Crystal record: Li4Mn3In3O12 (F222)

The starting structure is that of Li4Cr3Mn3O12 (F222), with Cr replaced by In.

VASP relaxed the atoms and the lattice in PBE+U, with PBE PAW potentials (Li_sv, O, Mn_pv, In_d), a 520 eV cutoff, Gaussian smearing of 0.05 eV, U = 3.9 eV on Mn d and 5×5×5 k-points along the computed cell's own vectors. r2SCAN was run once at that geometry, with no U, from the same starting spins. The spins are collinear and spin–orbit coupling is left out, so no moment has an orbital part. An atom's moment is the part within a sphere round it, so the atoms' moments needn't add up to the cell's. In a test, such moments on V to Ni lay typically 0.2 to 0.4 μB from measured ordered moments. In a test, a search of spin orders like the one below ended with antiparallel spins for three in four known antiferromagnets, and with parallel ones for seven in eight ferromagnets.

Computing times, on virtual CPUs of a shared server
Method | k-points | Work | Runs | Total CPU time
PBE+U (VASP) | 5×5×5 | 1 cell of 22 atoms, relaxed | 6 | 3.9 h
r2SCAN (VASP) | 5×5×5 | 1 cell of 22 atoms, fixed geometry | 1 | 60 min
A total includes any relaxation, mostly from another method's geometry, and further runs for band edges, spin states, other properties or references, whose cells and meshes can differ.

In a metal, r2SCAN tends to overstate moments. The PBE+U formation energy is against the pure elements, each relaxed by the same method but with no U on Mn. It includes the fitted corrections of Wang et al. (2021) that the Materials Project uses: −0.687 eV for each O and −1.668 eV for each Mn. In a test on known compounds, such values lay typically 0.05 eV per atom from measured enthalpies, and over 0.18 in one case of ten. It doesn't show whether the crystal is stable against other compounds.

Net spin moment of the 22-atom cell: PBE+U gives 10.00 μB, r2SCAN gives 10.00 μB
Formation energy: PBE+U gives −1.993 eV/atom
Volume: PBE+U gives 11.43 Å³ per atom

In PBE+U the state given has parallel spins, and no gap or one of under 0.1 eV. Its spins started with sizes of 5 μB on Mn. The crystal was first relaxed from a start with parallel spins, and two other patterns of signs were then tried at that geometry. The first state is the one given. The nearest other had antiparallel spins that don't cancel, with a net moment of 4.00 μB for this cell, and lay 117 meV per atom of Mn above it. An order that wasn't tried may lie lower. The relaxation kept the symmetry of the atoms and their starting spins. Any distortions of under 0.02 Å were then averaged out.

The crystal is orthorhombic, F222 (No. 22), with a = 5.810 Å, b = 9.954 Å, c = 17.397 Å. These and the sites are of the conventional cell, and the computed one has 22 atoms.

Element | Site | Position | Spin moment in PBE+U (μB) | Spin moment in r2SCAN (μB)
Li | 8g | 0, 0, 0.1719 | 0.00 | 0.00
Li | 8h | 1/4, 1/4, 0.5793 | 0.00 | 0.00
O | 8f | 0, 0.1948, 0 | −0.05 | −0.02
O | 16k | 0.0243, 0.1928, 0.6591 | −0.04 | −0.01
O | 16k | 0.2347, 0.0251, 0.0898 | −0.14 | −0.06
O | 8i | 1/4, 0.0239, 3/4 | −0.12 | −0.06
Mn | 4a | 0, 0, 0 | 3.72 | 3.50
Mn | 8g | 0, 0, 0.3377 | 3.57 | 3.32
In | 8h | 1/4, 1/4, 0.0871 | 0.02 | 0.02
In | 4d | 1/4, 1/4, 3/4 | 0.02 | 0.02